Relaxed structures: AgCu3In

One point defect at a time was put into AgCu3In: Cu vacancy (site 3 of 4); Cu-on-In antisite. The perfect cell has 30 atoms. Its lattice was held, and the atoms relaxed.

A neutral Cu vacancy (site 3 of 4) in AgCu3In (P-1), 30-atom cell, relaxed in PBEsol:
29
Lattice="4.8857 4.9496 0.0373 3.3169 -2.3632 -6.0733 -6.2751 2.5972 -6.0642" pbc="T T T"
Cu 3.151 3.937 -10.291
In 0.828 5.163 -9.747
In -0.323 2.619 -8.476
In 4.572 2.635 -8.413
Cu 2.164 1.359 -7.876
Cu -2.643 3.867 -7.859
Cu 2.182 3.857 -7.863
Cu -2.692 1.344 -7.803
Ag -0.33 0.137 -6.843
Ag 4.544 0.116 -6.78
Ag -0.222 5.09 -6.773
Cu -1.45 2.605 -6.055
Cu 0.956 2.598 -6.07
Cu 3.377 2.569 -6.05
Cu 5.798 2.587 -6.033
Cu -3.873 2.661 -6.014
Ag 2.107 0.09 -5.358
Ag 2.21 5.043 -5.253
Ag -2.611 5.065 -5.273
Cu -0.252 1.316 -4.25
Cu 4.577 1.28 -4.255
Cu -0.231 3.824 -4.228
Cu 4.587 3.813 -4.221
In 2.203 2.515 -3.686
In -2.641 2.564 -3.688
In 1.201 0.036 -2.366
Cu -1.179 1.273 -1.818
Cu 3.682 3.711 -1.791
Cu 0.012 0.014 -0.004

A neutral Cu vacancy (site 3 of 4) in AgCu3In (P-1), 30-atom cell, relaxed in r2SCAN:
29
Lattice="4.9143 4.9787 0.0319 3.3536 -2.3869 -6.1333 -6.3067 2.6143 -6.1" pbc="T T T"
Cu 3.199 3.951 -10.383
In 0.869 5.187 -9.834
In -0.324 2.627 -8.538
In 4.607 2.64 -8.487
Cu -2.713 1.348 -7.851
Cu 2.183 1.366 -7.945
Cu -2.659 3.881 -7.915
Cu 2.202 3.871 -7.93
Ag -0.328 0.134 -6.898
Ag 4.582 0.105 -6.832
Ag -0.221 5.112 -6.816
Cu -1.45 2.618 -6.1
Cu 0.974 2.609 -6.122
Cu 3.412 2.577 -6.107
Cu 5.849 2.598 -6.098
Cu -3.89 2.665 -6.055
Ag 2.133 0.083 -5.418
Ag -2.626 5.092 -5.313
Ag 2.234 5.07 -5.3
Cu -0.234 1.329 -4.281
Cu 4.641 1.323 -4.285
Cu -0.211 3.835 -4.257
Cu 4.636 3.838 -4.271
In 2.239 2.525 -3.726
In -2.639 2.583 -3.716
In 1.205 0.031 -2.387
Cu -1.189 1.278 -1.832
Cu 3.694 3.734 -1.816
Cu 0.011 -0.001 -0.012

A neutral Cu-on-In antisite in AgCu3In (P-1), 30-atom cell, relaxed in PBEsol:
30
Lattice="4.8857 4.9496 0.0373 3.3169 -2.3632 -6.0733 -6.2751 2.5972 -6.0642" pbc="T T T"
Cu -2.956 0.242 -12.113
Cu -1.744 1.483 -10.269
Cu 3.136 3.921 -10.297
In 0.633 0.343 -9.711
In 0.684 4.983 -9.667
Cu -0.31 2.632 -8.397
In 4.572 2.669 -8.418
Cu -2.587 1.357 -7.918
Cu 2.167 1.371 -7.861
Cu -2.561 3.839 -7.908
Cu 2.159 3.839 -7.845
Ag 4.538 0.121 -6.796
Ag -0.281 0.196 -6.847
Ag -0.218 5.024 -6.836
Cu -3.849 2.599 -6.072
Cu -1.435 2.595 -6.095
Cu 0.94 2.586 -6.096
Cu 3.371 2.585 -6.039
Cu 5.79 2.586 -6.028
Ag 2.145 0.068 -5.292
Ag -2.604 5.052 -5.308
Ag 2.215 5.087 -5.285
Cu -0.29 1.336 -4.243
Cu 4.586 1.292 -4.2
Cu -0.239 3.838 -4.248
Cu 4.579 3.829 -4.229
In 2.18 2.539 -3.68
In 1.206 0.027 -2.375
Cu -1.199 1.282 -1.813
Cu 3.678 3.709 -1.777

A neutral Cu-on-In antisite in AgCu3In (P-1), 30-atom cell, relaxed in r2SCAN:
30
Lattice="4.9143 4.9787 0.0319 3.3536 -2.3869 -6.1333 -6.3067 2.6143 -6.1" pbc="T T T"
Cu -2.95 0.237 -12.208
Cu 3.185 3.936 -10.389
Cu -1.718 1.477 -10.341
In 0.673 0.327 -9.802
In 0.719 5.014 -9.754
Cu -0.311 2.64 -8.459
In 4.601 2.67 -8.489
Cu -2.604 1.374 -7.982
Cu -2.573 3.859 -7.968
Cu 2.177 1.382 -7.927
Cu 2.179 3.856 -7.91
Ag -0.274 0.199 -6.906
Ag -0.213 5.047 -6.894
Ag 4.577 0.113 -6.847
Cu -3.864 2.618 -6.112
Cu -1.434 2.609 -6.144
Cu 0.956 2.601 -6.145
Cu 3.403 2.593 -6.094
Cu 5.838 2.588 -6.087
Ag 2.171 0.061 -5.346
Ag -2.604 5.084 -5.347
Ag 2.243 5.115 -5.339
Cu -0.271 1.34 -4.28
Cu 4.63 3.835 -4.271
Cu -0.223 3.851 -4.282
Cu 4.635 1.291 -4.234
In 2.214 2.552 -3.717
In 1.203 0.03 -2.39
Cu -1.218 1.29 -1.823
Cu 3.69 3.74 -1.797
